Relaxed structures: NbVW2

In NbVW2, every Nb atom was replaced by Ti or Hf. Each began in the structure of NbVW2, and the atoms and the lattice relaxed within its symmetry.

NbVW2 (Cmmm), relaxed in PBEsol (our DFT code):
{"group": "Cmmm", "cell": {"a": 3.14, "b": 4.473, "c": 8.765}, "sites": [["Nb", "2a", 0, 0, 0], ["V", "2d", 0, 0, 0.5], ["W", "4l", 0, 0.5, 0.2636]]}

NbVW2 (Cmmm), relaxed in LDA (GPAW):
{"group": "Cmmm", "cell": {"a": 3.115, "b": 4.432, "c": 8.705}, "sites": [["Nb", "2a", 0, 0, 0], ["V", "2d", 0, 0, 0.5], ["W", "4l", 0, 0.5, 0.2635]]}

NbVW2 (Cmmm), relaxed in BEEF-vdW (VASP):
{"group": "Cmmm", "cell": {"a": 3.177, "b": 4.526, "c": 8.87}, "sites": [["Nb", "2a", 0, 0, 0], ["V", "2d", 0, 0, 0.5], ["W", "4l", 0, 0.5, 0.2633]]}

NbVW2 (Cmmm), relaxed in r2SCAN+rVV10 (VASP):
{"group": "Cmmm", "cell": {"a": 3.152, "b": 4.499, "c": 8.795}, "sites": [["Nb", "2a", 0, 0, 0], ["V", "2d", 0, 0, 0.5], ["W", "4l", 0, 0.5, 0.2647]]}

NbVW2 (Cmmm), relaxed in HSEsol (our DFT code):
{"group": "Cmmm", "cell": {"a": 3.121, "b": 4.48, "c": 8.711}, "sites": [["Nb", "2a", 0, 0, 0], ["V", "2d", 0, 0, 0.5], ["W", "4l", 0, 0.5, 0.2652]]}

NbVW2 (Cmmm), relaxed in HSE06 (our DFT code):
{"group": "Cmmm", "cell": {"a": 3.142, "b": 4.506, "c": 8.775}, "sites": [["Nb", "2a", 0, 0, 0], ["V", "2d", 0, 0, 0.5], ["W", "4l", 0, 0.5, 0.2651]]}

TiVW2 (Cmmm), relaxed in PBEsol (our DFT code):
{"group": "Cmmm", "cell": {"a": 3.101, "b": 4.481, "c": 8.63}, "sites": [["Ti", "2a", 0, 0, 0], ["V", "2d", 0, 0, 0.5], ["W", "4l", 0, 0.5, 0.2593]]}

TiVW2 (Cmmm), relaxed in BEEF-vdW (VASP):
{"group": "Cmmm", "cell": {"a": 3.139, "b": 4.526, "c": 8.746}, "sites": [["Ti", "2a", 0, 0, 0], ["V", "2d", 0, 0, 0.5], ["W", "4l", 0, 0.5, 0.2591]]}

TiVW2 (Cmmm), relaxed in r2SCAN+rVV10 (VASP):
{"group": "Cmmm", "cell": {"a": 3.114, "b": 4.497, "c": 8.646}, "sites": [["Ti", "2a", 0, 0, 0], ["V", "2d", 0, 0, 0.5], ["W", "4l", 0, 0.5, 0.2599]]}

TiVW2 (Cmmm), relaxed in HSEsol (our DFT code):
{"group": "Cmmm", "cell": {"a": 3.095, "b": 4.514, "c": 8.518}, "sites": [["Ti", "2a", 0, 0, 0], ["V", "2d", 0, 0, 0.5], ["W", "4l", 0, 0.5, 0.2611]]}

TiVW2 (Cmmm), relaxed in HSE06 (our DFT code):
{"group": "Cmmm", "cell": {"a": 3.118, "b": 4.545, "c": 8.579}, "sites": [["Ti", "2a", 0, 0, 0], ["V", "2d", 0, 0, 0.5], ["W", "4l", 0, 0.5, 0.2612]]}

HfVW2 (Cmmm), relaxed in PBEsol (our DFT code):
{"group": "Cmmm", "cell": {"a": 3.154, "b": 4.605, "c": 8.817}, "sites": [["Hf", "2a", 0, 0, 0], ["V", "2d", 0, 0, 0.5], ["W", "4l", 0, 0.5, 0.2705]]}

HfVW2 (Cmmm), relaxed in LDA (GPAW):
{"group": "Cmmm", "cell": {"a": 3.122, "b": 4.567, "c": 8.762}, "sites": [["Hf", "2a", 0, 0, 0], ["V", "2d", 0, 0, 0.5], ["W", "4l", 0, 0.5, 0.2707]]}

HfVW2 (Cmmm), relaxed in BEEF-vdW (VASP):
{"group": "Cmmm", "cell": {"a": 3.207, "b": 4.659, "c": 8.906}, "sites": [["Hf", "2a", 0, 0, 0], ["V", "2d", 0, 0, 0.5], ["W", "4l", 0, 0.5, 0.2702]]}

HfVW2 (Cmmm), relaxed in r2SCAN+rVV10 (VASP):
{"group": "Cmmm", "cell": {"a": 3.177, "b": 4.621, "c": 8.798}, "sites": [["Hf", "2a", 0, 0, 0], ["V", "2d", 0, 0, 0.5], ["W", "4l", 0, 0.5, 0.2705]]}

HfVW2 (Cmmm), relaxed in HSEsol (our DFT code):
{"group": "Cmmm", "cell": {"a": 3.148, "b": 4.626, "c": 8.76}, "sites": [["Hf", "2a", 0, 0, 0], ["V", "2d", 0, 0, 0.5], ["W", "4l", 0, 0.5, 0.2728]]}

HfVW2 (Cmmm), relaxed in HSE06 (our DFT code):
{"group": "Cmmm", "cell": {"a": 3.177, "b": 4.662, "c": 8.812}, "sites": [["Hf", "2a", 0, 0, 0], ["V", "2d", 0, 0, 0.5], ["W", "4l", 0, 0.5, 0.273]]}

HfVW2 (Cmmm), held on the lattice of NbVW2, relaxed in r2SCAN (our DFT code):
{"group": "Cmmm", "cell": {"a": 3.158, "b": 4.509, "c": 8.808}, "sites": [["Hf", "2a", 0, 0, 0], ["V", "2d", 0, 0, 0.5], ["W", "4l", 0, 0.5, 0.27]]}

HfVW2 (Cmmm), held on the lattice of NbVW2, relaxed in PBEsol (our DFT code):
{"group": "Cmmm", "cell": {"a": 3.14, "b": 4.473, "c": 8.765}, "sites": [["Hf", "2a", 0, 0, 0], ["V", "2d", 0, 0, 0.5], ["W", "4l", 0, 0.5, 0.2697]]}

HfVW2 (Cmmm), held on the lattice of NbVW2, relaxed in BEEF-vdW (VASP):
{"group": "Cmmm", "cell": {"a": 3.177, "b": 4.526, "c": 8.868}, "sites": [["Hf", "2a", 0, 0, 0], ["V", "2d", 0, 0, 0.5], ["W", "4l", 0, 0.5, 0.2694]]}

HfVW2 (Cmmm), held on the lattice of NbVW2, relaxed in r2SCAN+rVV10 (VASP):
{"group": "Cmmm", "cell": {"a": 3.152, "b": 4.499, "c": 8.794}, "sites": [["Hf", "2a", 0, 0, 0], ["V", "2d", 0, 0, 0.5], ["W", "4l", 0, 0.5, 0.2697]]}

HfVW2 (Cmmm), held on the lattice of NbVW2, relaxed in HSEsol (our DFT code):
{"group": "Cmmm", "cell": {"a": 3.121, "b": 4.481, "c": 8.71}, "sites": [["Hf", "2a", 0, 0, 0], ["V", "2d", 0, 0, 0.5], ["W", "4l", 0, 0.5, 0.2714]]}

HfVW2 (Cmmm), held on the lattice of NbVW2, relaxed in HSE06 (our DFT code):
{"group": "Cmmm", "cell": {"a": 3.142, "b": 4.506, "c": 8.775}, "sites": [["Hf", "2a", 0, 0, 0], ["V", "2d", 0, 0, 0.5], ["W", "4l", 0, 0.5, 0.2716]]}
